Relaxed structures: RhPt4

Films of RhPt4 with (110) faces were cut to different thicknesses. Each has the bulk's composition, and bare surfaces. Indices refer to the conventional cell of the ordered crystal (I4/m). On the cubic axes of the simpler crystal in which Rh and Pt aren't told apart, (110) is of the type {210}. The in-plane lattice was held at the bulk's, and all atoms relaxed.

The (110) surface of RhPt4 (I4/m), 4.4 Å film, relaxed in r2SCAN (VASP):
5
Lattice="3.9139 0 0 -1.957 4.3808 0 0 0 16.471" pbc="T T F"
Pt 0 0.812 6.664
Pt 1.957 2.58 7.286
Rh 1.957 0 8.235
Pt 0 1.801 9.185
Pt 1.957 3.568 9.807

The (110) surface of RhPt4 (I4/m), 4.4 Å film, relaxed in PBEsol (VASP):
5
Lattice="3.8873 0 0 -1.9436 4.35 0 0 0 16.471" pbc="T T F"
Pt 0 0.815 6.674
Pt 1.944 2.565 7.302
Rh 1.944 0 8.235
Pt 0 1.785 9.169
Pt 1.944 3.535 9.797

The (110) surface of RhPt4 (I4/m), 8.7 Å film, relaxed in r2SCAN (VASP):
10
Lattice="3.9139 0 0 -1.957 4.3808 0 0 0 20.8214" pbc="T T F"
Pt 0 0.843 6.654
Pt 1.957 2.586 7.307
Rh 0 4.309 8.158
Pt 0 1.761 9.139
Pt 1.957 3.535 9.957
Pt 1.957 0.846 10.864
Pt 0 2.62 11.682
Rh 0 0.072 12.664
Pt 1.957 1.795 13.514
Pt 0 3.538 14.167

The (110) surface of RhPt4 (I4/m), 8.7 Å film, relaxed in PBEsol (VASP):
10
Lattice="3.8873 0 0 -1.9436 4.35 0 0 0 20.8214" pbc="T T F"
Pt 0 0.837 6.679
Pt 1.944 2.569 7.342
Rh 0 4.284 8.183
Pt 0 1.748 9.145
Pt 1.944 3.506 9.966
Pt 1.944 0.844 10.855
Pt 0 2.602 11.677
Rh 0 0.066 12.638
Pt 1.944 1.781 13.479
Pt 0 3.513 14.142

The (110) surface of RhPt4 (I4/m), 13.1 Å film, relaxed in r2SCAN (VASP):
15
Lattice="3.9139 0 0 -1.957 4.3808 0 0 0 25.1718" pbc="T T F"
Pt 0 0.861 6.646
Pt 1.957 2.614 7.305
Rh 0 4.337 8.149
Pt 0 1.784 9.12
Pt 1.957 3.561 9.946
Pt 1.957 0.881 10.858
Pt 0 2.629 11.699
Rh 0 0 12.586
Pt 1.957 1.752 13.473
Pt 0 3.5 14.313
Pt 0 0.819 15.225
Pt 1.957 2.597 16.052
Rh 1.957 0.044 17.023
Pt 0 1.767 17.867
Pt 1.957 3.52 18.525

The (110) surface of RhPt4 (I4/m), 13.1 Å film, relaxed in PBEsol (VASP):
15
Lattice="3.8873 0 0 -1.9436 4.35 0 0 0 25.1718" pbc="T T F"
Pt 0 0.848 6.686
Pt 1.944 2.59 7.352
Rh 0 4.309 8.191
Pt 0 1.77 9.146
Pt 1.944 3.529 9.97
Pt 1.944 0.873 10.864
Pt 0 2.614 11.715
Rh 0 0 12.586
Pt 1.944 1.736 13.457
Pt 0 3.477 14.308
Pt 0 0.821 15.202
Pt 1.944 2.58 16.026
Rh 1.944 0.041 16.981
Pt 0 1.76 17.819
Pt 1.944 3.501 18.486
